Computed properties of CsYCdCl6 (P312)

CsYCdCl6 was derived from CsScCdCl6 (P312) by replacing Sc by Y.

How was it computed?
Structure relaxed by HSE06 in the program VASP. Also run on that structure: MS2 (GPAW). Relaxed separately: r2SCAN (VASP) and the machine-learned potential MACE-MPA-0.

Computing times, on virtual CPUs of a shared Intel Xeon server
Method | k-points | One run
HSE06 (VASP) | 3×3×2 | not given
r2SCAN (VASP) | 5×5×4 | not given
MS2 (GPAW) | 5×5×4 | 8.3 min on 4 CPUs
LMBJ (VASP) | 5×5×4 | not given
r2SCAN0 (VASP) | 3×3×2 | not given
MACE-MPA-0 | n/a | under 1 s on 1 CPU
One run is the wall time to compute the 9-atom cell from scratch, at fixed geometry with those k-points, plus any analysis of its bands, orbitals and charges, which differs between methods. Semilocal runs correct the energies, forces and stresses of HSE06 (VASP) for a coarse k-mesh, and a single run's time leaves them out.

The HSE06 k-mesh is coarse, which can put its gap about 0.05 eV off.

Where are the atoms?
data_CsYCdCl6
_symmetry_space_group_name_H-M 'P312'
_symmetry_Int_Tables_number 149
_cell_length_a 6.944
_cell_length_b 6.944
_cell_length_c 7.708
_cell_angle_alpha 90
_cell_angle_beta 90
_cell_angle_gamma 120
loop_
_atom_site_label
_atom_site_fract_x
_atom_site_fract_y
_atom_site_fract_z
Cl1 0.6211 0.0011 0.3029
Y1 0.6667 0.3333 0.5
Cd1 0.3333 0.6667 0.5
Cs1 0 0 0

Cs has 6 Cl at 3.52 Å; Y has 6 Cl at 2.65 Å; Cd has 6 Cl at 2.66 Å.

What does the calculation predict?
Property | HSE06 | r2SCAN | MACE-MPA-0 | MS2
Band gap (eV) | 5.57 | 4.83 | n/a | 4.66
Formation energy (eV/atom) | −2.025 | −2.156 | −1.999 | n/a
Volume per atom (Å³) | 35.76 | 35.30 | 37.41 | n/a
Bulk modulus (GPa) | n/a | n/a | 9 | n/a
Harmonic-mean electron mass (m_e) | 0.710 | 0.820 | n/a | n/a

In HSE06 the valence edge is mainly Cl p; the conduction edge is mainly Cd s and Y d.

What is known of its stability?
At 0 K, MACE-MPA-0 finds no imaginary vibration in a supercell of 72 atoms.